Crystal record: Fe6B2Sn5 (Amm2)

The starting structure is that of Rh6B2Sn5 (P-62m), with Rh replaced by Fe.

Method
VASP relaxed the atoms and the lattice in PBE, with PBE PAW potentials (B, Fe_pv, Sn_d), a 520 eV cutoff, Gaussian smearing of 0.1 eV and 5×4×3 k-points along the computed cell's own vectors. The spins are collinear and spin–orbit coupling is left out, so no moment has an orbital part. An atom's moment is the part within a sphere round it, so the atoms' moments needn't add up to the cell's. In a test, such moments on V to Ni lay typically 0.2 to 0.4 μB from measured ordered moments. In a test, a search of spin orders like the one below ended with antiparallel spins for three in four known antiferromagnets, and with parallel ones for seven in eight ferromagnets.

Computing times, on virtual CPUs of a shared server
Method | k-points | Work | Runs | Total CPU time
PBE (VASP) | 5×4×3 | 1 cell of 26 atoms, relaxed | 10 | 9.3 h
A total includes any relaxation, mostly from another method's geometry, and further runs for band edges, spin states, other properties or references, whose cells and meshes can differ.

The relaxed crystal lies within 0.1 Å of the higher symmetry P-62m. In a test of crystals so near a higher symmetry, about one in twenty had stopped over 1 meV per atom short of its minimum. The PBE formation energy is against the pure elements, each relaxed by the same method, and has no fitted corrections. In a test on known compounds, such values lay typically 0.05 eV per atom from measured enthalpies, and over 0.18 in one case of ten. It doesn't show whether the crystal is stable against other compounds.

Structure
The crystal is orthorhombic (Amm2). Its 26-atom cell in POSCAR format:
Fe6B2Sn5
1.0
0 0 5.22
6.5169 0 0
0 11.3219 0
B Fe Sn
4 12 10
Direct
0.5 0.0004 0
0 0.9989 0
0.5 0.5004 0.5
0 0.4989 0.5
0.7466 0.2403 0
0.2556 0.3798 0.3792
0.2556 0.8798 0.1208
0.2534 0.2403 0
0.7444 0.3798 0.3792
0.7444 0.8798 0.1208
0.7466 0.7403 0.5
0.2556 0.8798 0.8792
0.2556 0.3798 0.6208
0.2534 0.7403 0.5
0.7444 0.8798 0.8792
0.7444 0.3798 0.6208
0 0.2042 0.2053
0 0.5919 0
0 0.7042 0.2947
0.5 0.5002 0.1667
0.5 0.0002 0.3333
0 0.7042 0.7053
0 0.0919 0.5
0 0.2042 0.7947
0.5 0.0002 0.6667
0.5 0.5002 0.8333

Spin moments in μB, in the same order of atoms:
PBE: −0.12 −0.13 0.12 0.13 1.40 −1.37 1.37 1.40 −1.37 1.37 −1.40 1.37 −1.37 −1.40 1.37 −1.37 −0.03 −0.10 0.03 −0.03 0.03 0.03 0.10 −0.03 0.03 −0.03

Results
Net spin moment of the 26-atom cell: PBE gives 0.00 μB
Formation energy: PBE gives −0.002 eV/atom
Volume: PBE gives 14.81 Å³ per atom

In PBE the state given has antiparallel spins that cancel, and no gap or one of under 0.1 eV. Its spins started with sizes of 3 μB on Fe. The cell was doubled to hold this order. The crystal was first relaxed from a start with parallel spins, and two other patterns of signs were then tried at that geometry. The lower lay 11 meV per atom of Fe below the first state, so it was relaxed in its turn and is the one given. The first had parallel spins, with a net moment of 12.98 μB for this cell. An order that wasn't tried may lie lower. The relaxation kept the symmetry of the atoms and their starting spins. Any distortions of under 0.02 Å were then averaged out. The crystal started in the space group P-62m and ended in Amm2. That change may belong to this one state at 0 K, and need not be seen in a sample.